Relaxed structures: ZrS

The amount of Li in ZrS was varied, by putting it in place of one Zr atom in cells of 32, 16 and 8 atoms. In each cell the atoms and the lattice relaxed.

ZrS (P4/nmm), relaxed in WC (GPAW):
{"group": "P4/nmm", "origin": 2, "cell": {"a": 3.576, "c": 5.411}, "sites": [["S", "2c", 0.25, 0.25, 0.2972], ["Zr", "2c", 0.25, 0.25, 0.8083]]}

Li substituting for Zr in ZrS (P4/nmm), 6.25% Li, relaxed in r2SCAN (our DFT code):
{"group": "I4mm", "cell": {"a": 10.217, "c": 11.019}, "sites": [["Li", "2a", 0, 0, 0.9922], ["S", "2a", 0, 0, 0.2403], ["S", "2a", 0, 0, 0.7454], ["S", "4b", 0, 0.5, 0.2167], ["S", "8c", 0.2497, 0.2497, 0.7282], ["S", "8d", 0, 0.2456, 0.0159], ["S", "8d", 0, 0.2492, 0.5226], ["Zr", "2a", 0, 0, 0.4758], ["Zr", "4b", 0, 0.5, 0.4691], ["Zr", "8c", 0.2481, 0.2481, 0.4681], ["Zr", "8d", 0, 0.2556, 0.2795], ["Zr", "8d", 0, 0.2593, 0.7794]]}

Li substituting for Zr in ZrS (P4/nmm), 6.25% Li, relaxed in PBEsol (our DFT code):
{"group": "I4mm", "cell": {"a": 10.128, "c": 10.764}, "sites": [["Li", "2a", 0, 0, 0.9839], ["S", "2a", 0, 0, 0.2362], ["S", "2a", 0, 0, 0.7421], ["S", "4b", 0, 0.5, 0.2221], ["S", "8c", 0.2495, 0.2495, 0.7273], ["S", "8d", 0, 0.2456, 0.0182], ["S", "8d", 0, 0.2495, 0.5227], ["Zr", "2a", 0, 0, 0.4755], ["Zr", "4b", 0, 0.5, 0.4717], ["Zr", "8c", 0.2488, 0.2488, 0.4703], ["Zr", "8d", 0, 0.253, 0.2769], ["Zr", "8d", 0, 0.2572, 0.7782]]}

Li substituting for Zr in ZrS (P4/nmm), 6.25% Li, relaxed in r2SCAN+SOC (our DFT code):
{"group": "I4mm", "cell": {"a": 10.221, "c": 11.015}, "sites": [["Li", "2a", 0, 0, 0.9927], ["S", "2a", 0, 0, 0.2408], ["S", "2a", 0, 0, 0.7457], ["S", "4b", 0, 0.5, 0.2165], ["S", "8c", 0.2497, 0.2497, 0.7284], ["S", "8d", 0, 0.2455, 0.0156], ["S", "8d", 0, 0.2493, 0.5226], ["Zr", "2a", 0, 0, 0.4762], ["Zr", "4b", 0, 0.5, 0.4688], ["Zr", "8c", 0.2479, 0.2479, 0.4683], ["Zr", "8d", 0, 0.2562, 0.2795], ["Zr", "8d", 0, 0.2598, 0.7791]]}

Li substituting for Zr in ZrS (P4/nmm), 6.25% Li, relaxed in HSE06 (our DFT code):
{"group": "I4mm", "cell": {"a": 10.167, "c": 10.931}, "sites": [["Li", "2a", 0, 0, 0.987], ["S", "2a", 0, 0, 0.2413], ["S", "2a", 0, 0, 0.7452], ["S", "4b", 0, 0.5, 0.2185], ["S", "8c", 0.2498, 0.2498, 0.7288], ["S", "8d", 0, 0.2457, 0.016], ["S", "8d", 0, 0.2499, 0.5222], ["Zr", "2a", 0, 0, 0.4774], ["Zr", "4b", 0, 0.5, 0.4677], ["Zr", "8c", 0.2477, 0.2477, 0.4684], ["Zr", "8d", 0, 0.2564, 0.2795], ["Zr", "8d", 0, 0.2597, 0.7792]]}

Li substituting for Zr in ZrS (P4/nmm), 6.25% Li, relaxed in HSE12s (our DFT code):
{"group": "I4mm", "cell": {"a": 10.159, "c": 10.92}, "sites": [["Li", "2a", 0, 0, 0.9887], ["S", "2a", 0, 0, 0.2407], ["S", "2a", 0, 0, 0.7448], ["S", "4b", 0, 0.5, 0.2193], ["S", "8c", 0.2498, 0.2498, 0.7286], ["S", "8d", 0, 0.2459, 0.016], ["S", "8d", 0, 0.2498, 0.5221], ["Zr", "2a", 0, 0, 0.4769], ["Zr", "4b", 0, 0.5, 0.468], ["Zr", "8c", 0.248, 0.248, 0.4685], ["Zr", "8d", 0, 0.2557, 0.2793], ["Zr", "8d", 0, 0.2592, 0.7791]]}

Li substituting for Zr in ZrS (P4/nmm), 12.5% Li, relaxed in r2SCAN (our DFT code):
{"group": "I4mm", "cell": {"a": 7.261, "c": 10.856}, "sites": [["Li", "2a", 0, 0, 0.1409], ["S", "2a", 0, 0, 0.3806], ["S", "2a", 0, 0, 0.8949], ["S", "4b", 0, 0.5, 0.397], ["S", "8c", 0.2471, 0.2471, 0.1081], ["Zr", "2a", 0, 0, 0.6514], ["Zr", "4b", 0, 0.5, 0.1556], ["Zr", "8c", 0.2404, 0.2404, 0.8486]]}

Li substituting for Zr in ZrS (P4/nmm), 12.5% Li, relaxed in PBEsol (our DFT code):
{"group": "I4mm", "cell": {"a": 7.188, "c": 10.639}, "sites": [["Li", "2a", 0, 0, 0.6435], ["S", "2a", 0, 0, 0.3927], ["S", "2a", 0, 0, 0.8828], ["S", "4b", 0, 0.5, 0.3974], ["S", "8c", 0.2459, 0.2459, 0.6076], ["Zr", "2a", 0, 0, 0.147], ["Zr", "4b", 0, 0.5, 0.1534], ["Zr", "8c", 0.2427, 0.2427, 0.3505]]}

Li substituting for Zr in ZrS (P4/nmm), 12.5% Li, relaxed in r2SCAN+SOC (our DFT code):
{"group": "I4mm", "cell": {"a": 7.26, "c": 10.858}, "sites": [["Li", "2a", 0, 0, 0.1409], ["S", "2a", 0, 0, 0.3806], ["S", "2a", 0, 0, 0.8951], ["S", "4b", 0, 0.5, 0.3971], ["S", "8c", 0.2472, 0.2472, 0.108], ["Zr", "2a", 0, 0, 0.6516], ["Zr", "4b", 0, 0.5, 0.1557], ["Zr", "8c", 0.2404, 0.2404, 0.8485]]}

Li substituting for Zr in ZrS (P4/nmm), 12.5% Li, relaxed in HSE06 (our DFT code):
{"group": "I4mm", "cell": {"a": 7.215, "c": 10.812}, "sites": [["Li", "2a", 0, 0, 0.6451], ["S", "2a", 0, 0, 0.3954], ["S", "2a", 0, 0, 0.8814], ["S", "4b", 0, 0.5, 0.3973], ["S", "8c", 0.2471, 0.2471, 0.6072], ["Zr", "2a", 0, 0, 0.1523], ["Zr", "4b", 0, 0.5, 0.1562], ["Zr", "8c", 0.2396, 0.2396, 0.3476]]}

Li substituting for Zr in ZrS (P4/nmm), 12.5% Li, relaxed in HSE12s (our DFT code):
{"group": "I4mm", "cell": {"a": 7.21, "c": 10.793}, "sites": [["Li", "2a", 0, 0, 0.6435], ["S", "2a", 0, 0, 0.3944], ["S", "2a", 0, 0, 0.8813], ["S", "4b", 0, 0.5, 0.3972], ["S", "8c", 0.247, 0.247, 0.6076], ["Zr", "2a", 0, 0, 0.1515], ["Zr", "4b", 0, 0.5, 0.1561], ["Zr", "8c", 0.2401, 0.2401, 0.3481]]}

Li substituting for Zr in ZrS (P4/nmm), 25% Li, relaxed in r2SCAN (our DFT code):
8
Lattice="-3.6432 3.6432 0 -3.6432 -3.6432 0 0 3.6432 5.3461" pbc="T T T"
Zr -1.822 0 0.999
Li -5.465 0 1.311
S -3.643 -1.822 1.457
S -3.643 1.822 1.457
S -1.822 3.643 3.788
S -5.465 3.643 3.908
Zr -3.643 1.822 4.232
Zr -3.643 5.465 4.232

Li substituting for Zr in ZrS (P4/nmm), 25% Li, relaxed in PBEsol (our DFT code) (doubtful: this method may have relaxed the cell to another structure than the given one):
8
Lattice="-3.6415 3.6415 0 -3.6415 -3.6415 0 0 3.6415 5.11" pbc="T T T"
Li -5.462 0 1.248
Zr -1.821 0 1.185
S -3.642 -1.821 1.318
S -3.642 1.821 1.318
S -1.821 3.642 3.681
Zr -3.642 1.821 3.89
S -5.462 3.642 3.909
Zr -3.642 5.462 3.89

Li substituting for Zr in ZrS (P4/nmm), 25% Li, relaxed in WC (GPAW) (doubtful: this method may have relaxed the cell to another structure than the given one):
8
Lattice="-3.644 3.644 0 -3.644 -3.644 0 0 3.644 5.1168" pbc="T T T"
Zr -1.822 0 1.191
S -3.644 -1.822 1.318
Li -5.466 0 1.252
S -3.644 1.822 1.318
S -1.822 3.644 3.696
Zr -3.644 1.822 3.893
S -5.466 3.644 3.908
Zr -3.644 5.466 3.893

Li substituting for Zr in ZrS (P4/nmm), 25% Li, relaxed in r2SCAN+SOC (our DFT code):
8
Lattice="-3.6391 3.6391 0 -3.6391 -3.6391 0 0 3.6391 5.3635" pbc="T T T"
Zr -1.82 0 0.993
Li -5.459 0 1.321
S -3.639 -1.82 1.464
S -3.639 1.82 1.464
S -1.82 3.639 3.798
S -5.459 3.639 3.905
Zr -3.639 1.82 4.255
Zr -3.639 5.459 4.255

Li substituting for Zr in ZrS (P4/nmm), 25% Li, relaxed in HSE06 (our DFT code):
8
Lattice="-3.6121 3.6121 0 -3.6121 -3.6121 0 0 3.6121 5.3601" pbc="T T T"
Zr -1.806 0 0.975
Li -5.418 0 1.307
S -3.612 -1.806 1.471
S -3.612 1.806 1.471
S -1.806 3.612 3.79
S -5.418 3.612 3.885
Zr -3.612 1.806 4.27
Zr -3.612 5.418 4.27

Li substituting for Zr in ZrS (P4/nmm), 25% Li, relaxed in HSE12s (our DFT code):
8
Lattice="-3.6145 3.6145 0 -3.6145 -3.6145 0 0 3.6145 5.3325" pbc="T T T"
Zr -1.807 0 0.98
Li -5.422 0 1.301
S -3.614 -1.807 1.46
S -3.614 1.807 1.46
S -1.807 3.614 3.772
S -5.422 3.614 3.888
Zr -3.614 1.807 4.235
Zr -3.614 5.422 4.235
